Relaxed structures: Ga5NAs4

One point defect at a time was put into Ga5NAs4: As-on-Ga antisite (next to 4 As); As vacancy (site 1 of 2). The perfect cell has 30 atoms. Its lattice was held, and the atoms relaxed.

Ga5NAs4 (Imm2), relaxed in PBEsol:
{"group": "Imm2", "cell": {"a": 3.843, "b": 19.348, "c": 5.363}, "sites": [["As", "4d", 0, 0.0923, 0.754], ["As", "4d", 0, 0.3084, 0.7479], ["Ga", "2a", 0, 0, 0.0698], ["Ga", "4d", 0, 0.2013, 0.9802], ["Ga", "4d", 0, 0.4188, 0.9791], ["N", "2b", 0, 0.5, 0.7582]]}

A neutral As-on-Ga antisite (next to 4 As) in Ga5NAs4 (Imm2), 30-atom cell, relaxed in r2SCAN:
30
Lattice="-3.852 0 -5.3747 -7.7041 0 5.3747 1.926 9.6812 2.6874" pbc="T T T"
Ga -3.842 0.015 -4.966
N -5.719 0.008 -3.988
Ga -5.762 1.578 -2.804
As -7.711 1.774 -1.354
As -3.853 1.77 -1.313
As -3.859 5.948 -1.329
Ga -7.734 3.852 -0.126
Ga -3.855 3.864 -0.089
Ga -3.828 8.116 -0.13
Ga -7.722 0.065 0.423
As -5.802 3.579 1.299
As -9.624 3.717 1.348
As -1.915 3.722 1.321
As -5.796 8.128 1.279
N -9.625 0.013 1.409
As -1.921 7.89 1.361
As -5.766 5.836 2.488
Ga -5.789 1.503 2.575
Ga -9.631 1.585 2.6
Ga -9.637 5.788 2.59
Ga -1.91 5.788 2.567
Ga -1.923 9.67 3.086
As -7.69 5.967 4.037
As -3.834 5.959 4.044
As -7.693 1.767 4.059
N -3.924 9.643 4.057
Ga -7.676 3.86 5.273
Ga -7.684 8.131 5.284
Ga -3.911 8.104 5.252
As -5.781 7.898 6.775

A neutral As-on-Ga antisite (next to 4 As) in Ga5NAs4 (Imm2), 30-atom cell, relaxed in PBEsol:
30
Lattice="-3.8434 0 -5.3628 -7.6868 0 5.3628 1.9217 9.6742 2.6814" pbc="T T T"
Ga -3.828 0.014 -4.934
N -5.71 0.004 -3.986
Ga -5.744 1.567 -2.799
As -7.687 1.749 -1.349
As -3.849 1.759 -1.299
As -3.852 5.952 -1.329
Ga -7.723 3.848 -0.143
Ga -3.845 3.867 -0.098
Ga -3.814 8.112 -0.13
Ga -7.709 0.062 0.455
As -5.793 3.593 1.298
As -9.603 3.705 1.343
As -1.908 3.707 1.313
As -5.782 8.123 1.286
N -9.609 0.015 1.401
As -1.915 7.898 1.363
As -5.76 5.84 2.473
Ga -1.902 5.782 2.543
Ga -5.774 1.502 2.573
Ga -9.615 1.579 2.599
Ga -9.617 5.781 2.572
Ga -1.915 9.663 3.111
As -7.678 5.973 4.027
As -3.826 5.96 4.021
N -3.902 9.64 4.043
As -7.676 1.753 4.051
Ga -7.656 3.857 5.247
Ga -3.905 8.101 5.237
Ga -7.666 8.133 5.275
As -5.767 7.9 6.763

A neutral As vacancy (site 1 of 2) in Ga5NAs4 (Imm2), 30-atom cell, relaxed in r2SCAN:
29
Lattice="-3.852 0 -5.3747 -7.7041 0 5.3747 1.926 9.6812 2.6874" pbc="T T T"
Ga -5.946 1.605 -2.883
Ga -1.84 6.299 -2.55
As -3.942 1.748 -1.448
As -3.939 6.044 -1.411
As -7.771 1.875 -1.288
Ga -3.863 3.874 -0.26
Ga -4.038 8.17 -0.17
Ga -7.772 3.96 -0.067
Ga -7.616 0.05 0.345
Ga -4.011 0 0.354
As -1.872 7.984 1.21
As -5.77 3.735 1.264
As -1.997 3.738 1.268
N -5.863 0.027 1.361
As -5.979 7.894 1.388
N -2.462 0.036 1.488
As -9.564 3.924 1.555
Ga -1.955 5.888 2.435
Ga -9.565 1.546 2.62
Ga -5.818 1.614 2.562
Ga -5.823 5.774 2.572
Ga -8.909 9.061 2.837
As -3.866 5.988 3.96
N -7.391 9.619 4.13
As -7.646 1.511 4.192
As -7.598 5.832 4.193
Ga -4.108 8.111 5.212
Ga -7.62 3.691 5.427
Ga -7.24 8.047 5.368

A neutral As vacancy (site 1 of 2) in Ga5NAs4 (Imm2), 30-atom cell, relaxed in PBEsol:
29
Lattice="-3.8434 0 -5.3628 -7.6868 0 5.3628 1.9217 9.6742 2.6814" pbc="T T T"
Ga -5.939 1.6 -2.898
Ga -1.822 6.333 -2.523
As -3.942 1.726 -1.451
As -3.942 6.041 -1.418
As -7.762 1.887 -1.294
Ga -3.86 3.865 -0.289
Ga -4.034 8.164 -0.166
Ga -7.77 3.979 -0.078
Ga -7.593 0.057 0.33
As -1.836 7.995 1.172
As -5.761 3.728 1.254
As -1.998 3.734 1.255
N -5.858 0.024 1.35
As -6.005 7.892 1.374
N -2.474 0.03 1.474
As -9.531 3.93 1.592
Ga -1.961 5.899 2.4
Ga -5.818 1.608 2.544
Ga -9.532 1.536 2.612
Ga -5.822 5.771 2.566
Ga -8.846 9.015 2.861
Ga -2.116 9.649 3.042
As -3.858 6.011 3.947
N -7.345 9.616 4.123
As -7.624 1.474 4.212
As -7.576 5.824 4.218
Ga -4.206 8.118 5.234
Ga -7.58 3.667 5.423
Ga -7.091 8.052 5.376
